Trigonal SnGe11Si2 from first principles

The starting structure is that of Ge (Fd-3m), with 1/14 of the Ge replaced by Sn and 1/7 of the Ge replaced by Si in one ordered arrangement.

r2SCAN: meta-GGA DFT (VASP), gave the structure
HSE06: hybrid DFT (VASP), at the r2SCAN geometry
MACE-MPA-0: machine-learned potential, relaxed for itself

Computing times, on virtual CPUs of a shared Intel Xeon server
Method | k-points | One run
r2SCAN (VASP) | 7×7×7 | 2.9 min on 16 CPUs
r2SCAN+rVV10 (VASP) | 7×7×7 | 14 min on 2 CPUs
HSE06 (VASP) | 4×4×4 | 56 min on 16 CPUs
MACE-MPA-0 | n/a | under 1 s on 1 CPU
One run is the wall time to compute the 14-atom cell from scratch, at fixed geometry with those k-points, plus any analysis of its bands, orbitals and charges, which differs between methods.

Trigonal, R3m (No. 160, hexagonal axes), with a = 4.031 Å, c = 69.190 Å
Si 3a (0, 0, 0.1093), 3a (0, 0, 0.8218)
Ge 3a (0, 0, 0.9982), 3a (0, 0, 0.6766), 3a (0, 0, 0.3963), 3a (0, 0, 0.4317), 3a (0, 0, 0.1441), 3a (0, 0, 0.8565), 3a (0, 0, 0.5349), 3a (0, 0, 0.5704), 3a (0, 0, 0.2488), 3a (0, 0, 0.2843), 3a (0, 0, 0.9626)
Sn 3a (0, 0, 0.7148)

Si has 4 Ge at 2.40 to 2.45 Å; Sn has 4 Ge at 2.54 to 2.64 Å.

Property | Method and value
Band gap (eV) | r2SCAN gives 0.02, HSE06 gives 0.43
Formation energy (eV/atom) | r2SCAN gives 0.038, MACE-MPA-0 gives 0.029
Volume per atom (Å³) | r2SCAN gives 23.18, MACE-MPA-0 gives 23.66
Bulk modulus (GPa) | MACE-MPA-0 gives 70

The r2SCAN gap is so narrow that the bands may be crossed or inverted.

At 0 K, MACE-MPA-0 finds no imaginary vibration in a supercell of 56 atoms. In r2SCAN it is unstable against its elements.